Cd2SnTe3 (P-3m1)

This crystal was modelled from Pb2SnTe3 (P-3m1; itself made from PbTe by substitution) by replacing Pb by Cd.

Method
We optimised the atoms and lattice with plane-wave PBEsol in VASP, keeping the symmetry. For comparison we relaxed it with the machine-learned potential MACE-MPA-0 and r2SCAN (VASP).

Computing times, on virtual CPUs of a shared server
Method | k-points | One run
PBEsol (VASP) | 9×9×3 | 87 s on 1 CPU
r2SCAN (VASP) | 9×9×3 | 3.4 min on 2 CPUs
MACE-MPA-0 | n/a | under 1 s on 1 CPU
One run is the wall time to compute the 6-atom cell from scratch, at fixed geometry with those k-points, plus any analysis of its bands, orbitals and charges, which differs between methods.

A machine-learned potential finds that this structure, once disturbed, distorts and gains at least 88 meV per atom. The density of states is a broadened average over interpolated bands, and can be 20% or more from the value at the Fermi level itself.

Structure
The crystal is trigonal (P-3m1). Its primitive cell in extended XYZ format, in Å:
6
Lattice="4.3148 0 0 -2.1574 3.7368 0 0 0 10.4957" pbc="T T T"
Sn 0 0 5.248
Te 2.157 1.246 7.1
Te 0 2.491 3.395
Te 0 0 0
Cd 2.157 1.246 1.685
Cd 0 2.491 8.811

Properties
Property | PBEsol | MACE-MPA-0 | r2SCAN
Formation energy (eV/atom) | −0.288 | −0.321 | n/a
Volume per atom (Å³) | 28.20 | 30.09 | 29.37
Bulk modulus (GPa) | 54 | 43 | n/a
Density of states at E_F (states/eV per atom) | 0.16 | n/a | 0.14
Shear modulus (GPa) | 24 | 18 | n/a
Debye temperature from elasticity (K) | 202 | 175 | n/a
Highest phonon at Γ (cm⁻¹) | 139 | 120 | n/a

It has no band gap in PBEsol.

Stability
At 0 K, PBEsol finds no imaginary vibration at the zone centre.